Relaxed structures: RbK2TeH

The amount of Cs in RbK2TeH was varied, by putting it in place of one Rb atom in cells of 40 and 20 atoms. In each cell the atoms and the lattice relaxed.

Cs substituting for Rb in RbK2TeH (P4/mmm), 12.5% Cs, relaxed in HSE06:
{"group": "I4/mmm", "cell": {"a": 15.377, "c": 11.116}, "sites": [["Cs", "2a", 0, 0, 0], ["H", "4d", 0, 0.5, 0.25], ["H", "4e", 0, 0, 0.2579], ["H", "8f", 0.25, 0.25, 0.25], ["K", "16k", 0.1247, 0.3753, 0.25], ["K", "16m", 0.1253, 0.1253, 0.2551], ["Rb", "2b", 0, 0, 0.5], ["Rb", "4c", 0, 0.5, 0], ["Rb", "8h", 0.2484, 0.2484, 0], ["Te", "8i", 0, 0.253, 0], ["Te", "8j", 0, 0.2497, 0.5]]}

Cs substituting for Rb in RbK2TeH (P4/mmm), 12.5% Cs, relaxed in PBEsol:
{"group": "I4/mmm", "cell": {"a": 15.145, "c": 10.956}, "sites": [["Cs", "2a", 0, 0, 0], ["H", "4d", 0, 0.5, 0.25], ["H", "4e", 0, 0, 0.2576], ["H", "8f", 0.25, 0.25, 0.25], ["K", "16k", 0.1248, 0.3752, 0.25], ["K", "16m", 0.1252, 0.1252, 0.2539], ["Rb", "2b", 0, 0, 0.5], ["Rb", "4c", 0, 0.5, 0], ["Rb", "8h", 0.2489, 0.2489, 0], ["Te", "8i", 0, 0.2527, 0], ["Te", "8j", 0, 0.2498, 0.5]]}

Cs substituting for Rb in RbK2TeH (P4/mmm), 12.5% Cs, relaxed in r2SCAN:
{"group": "I4/mmm", "cell": {"a": 15.332, "c": 11.064}, "sites": [["Cs", "2a", 0, 0, 0], ["H", "4d", 0, 0.5, 0.25], ["H", "4e", 0, 0, 0.258], ["H", "8f", 0.25, 0.25, 0.25], ["K", "16k", 0.1247, 0.3753, 0.25], ["K", "16m", 0.1252, 0.1252, 0.254], ["Rb", "2b", 0, 0, 0.5], ["Rb", "4c", 0, 0.5, 0], ["Rb", "8h", 0.249, 0.249, 0], ["Te", "8i", 0, 0.2531, 0], ["Te", "8j", 0, 0.2498, 0.5]]}

Cs substituting for Rb in RbK2TeH (P4/mmm), 25% Cs, relaxed in HSE06:
{"group": "I4/mmm", "cell": {"a": 10.899, "c": 11.173}, "sites": [["Cs", "2a", 0, 0, 0], ["H", "4d", 0, 0.5, 0.25], ["H", "4e", 0, 0, 0.2574], ["K", "16n", 0, 0.2499, 0.255], ["Rb", "2b", 0, 0, 0.5], ["Rb", "4c", 0, 0.5, 0], ["Te", "8h", 0.2474, 0.2474, 0.5]]}

Cs substituting for Rb in RbK2TeH (P4/mmm), 25% Cs, relaxed in PBEsol:
{"group": "I4/mmm", "cell": {"a": 10.732, "c": 11.008}, "sites": [["Cs", "2a", 0, 0, 0], ["H", "4d", 0, 0.5, 0.25], ["H", "4e", 0, 0, 0.2573], ["K", "16n", 0, 0.2498, 0.254], ["Rb", "2b", 0, 0, 0.5], ["Rb", "4c", 0, 0.5, 0], ["Te", "8h", 0.2477, 0.2477, 0.5]]}

Cs substituting for Rb in RbK2TeH (P4/mmm), 25% Cs, relaxed in r2SCAN:
{"group": "I4/mmm", "cell": {"a": 10.869, "c": 11.12}, "sites": [["Cs", "2a", 0, 0, 0], ["H", "4d", 0, 0.5, 0.25], ["H", "4e", 0, 0, 0.2576], ["K", "16n", 0, 0.2498, 0.2542], ["Rb", "2b", 0, 0, 0.5], ["Rb", "4c", 0, 0.5, 0], ["Te", "8h", 0.2473, 0.2473, 0.5]]}
